Relaxed structures: MnFe

Biaxial strain was applied to MnFe in the (100) plane. Positive strain is tensile. Indices refer to the conventional cell of the ordered crystal (P4/mmm). On the cubic axes of the simpler crystal in which Mn and Fe aren't told apart, (100) is of the type {110}. The atoms and the rest of the lattice relaxed, so that the only stress is the imposed one.

MnFe (P4/mmm), -1.5% biaxial strain in the (100) plane, relaxed in PBEsol (VASP) (doubtful):
{"group": "Pmmm", "cell": {"a": 2.388, "b": 2.447, "c": 3.378}, "sites": [["Fe", "1a", 0, 0, 0], ["Mn", "1h", 0.5, 0.5, 0.5]]}

MnFe (P4/mmm), -3% biaxial strain in the (100) plane, relaxed in PBEsol (VASP) (doubtful):
{"group": "Pmmm", "cell": {"a": 2.352, "b": 2.473, "c": 3.326}, "sites": [["Fe", "1a", 0, 0, 0], ["Mn", "1h", 0.5, 0.5, 0.5]]}

MnFe (P4/mmm), -4.5% biaxial strain in the (100) plane, relaxed in PBEsol (VASP) (doubtful):
{"group": "Pmmm", "cell": {"a": 2.316, "b": 2.503, "c": 3.275}, "sites": [["Fe", "1a", 0, 0, 0], ["Mn", "1h", 0.5, 0.5, 0.5]]}

MnFe (P4/mmm), -4.5% biaxial strain in the (100) plane, other dimensions held, relaxed in PBEsol (VASP) (doubtful):
{"group": "Pmmm", "cell": {"a": 2.316, "b": 2.425, "c": 3.275}, "sites": [["Fe", "1a", 0, 0, 0], ["Mn", "1h", 0.5, 0.5, 0.5]]}
